Crystal record: LaIrNiAs2 (P3221)

The starting structure is that of SrIr2P2 (P3221), with the Ir on one of its sites replaced by Ni, Sr replaced by La, and P replaced by As.

VASP relaxed the atoms and the lattice in PBE, with PBE PAW potentials (Ni_pv, As, La, Ir), a 520 eV cutoff, Gaussian smearing of 0.1 eV and 5×5×4 k-points along the computed cell's own vectors. The spins are collinear and spin–orbit coupling is left out, so no moment has an orbital part. An atom's moment is the part within a sphere round it, so the atoms' moments needn't add up to the cell's.

Computing times, on virtual CPUs of a shared Intel Xeon server
Method | k-points | Work | Runs | Total CPU time
PBE (VASP) | 5×5×4 | 1 cell of 15 atoms, relaxed | 3 | 1.7 h
A total includes any relaxation, mostly from another method's geometry, and further runs for band edges, spin states, other properties or references, whose cells and meshes can differ.

A machine-learned potential finds that the relaxed structure, once disturbed, distorts and gains about 9 meV per atom or more. The PBE formation energy is against the pure elements, each relaxed by the same method, and has no fitted corrections. In a test on known compounds, such values lay typically 0.05 eV per atom from measured enthalpies, and over 0.18 in one case of ten. It doesn't show whether the crystal is stable against other compounds.

The crystal is trigonal, P3221 (No. 154), with a = 6.881 Å, c = 7.309 Å. These and the sites are of the conventional cell, and the computed one has 15 atoms.

Element | Site | Position | Spin moment in PBE (μB)
Ni | 3a | 0, 0.4943, 1/3 | 0.00
As | 6c | 0.1409, 0.3654, 0.1105 | 0.00
La | 3b | 0.6333, 0, 0.1667 | 0.00
Ir | 3b | 0.1304, 0, 0.1667 | 0.00

Property | Method and value
Net spin moment of the 15-atom cell | PBE gives 0.00 μB
Formation energy | PBE gives −0.745 eV/atom
Volume | PBE gives 19.98 Å³ per atom

In PBE the state given has no atom with a moment of 0.1 μB or more, and no gap or one of under 0.1 eV. Its spins started with sizes of 1.5 μB on Ni. The crystal was first relaxed from a start with parallel spins, and one other pattern of signs was then tried at that geometry. That ended with much the same moments as the first. An order that wasn't tried may lie lower. The relaxation kept the symmetry of the atoms and their starting spins. Any distortions of under 0.02 Å were then averaged out.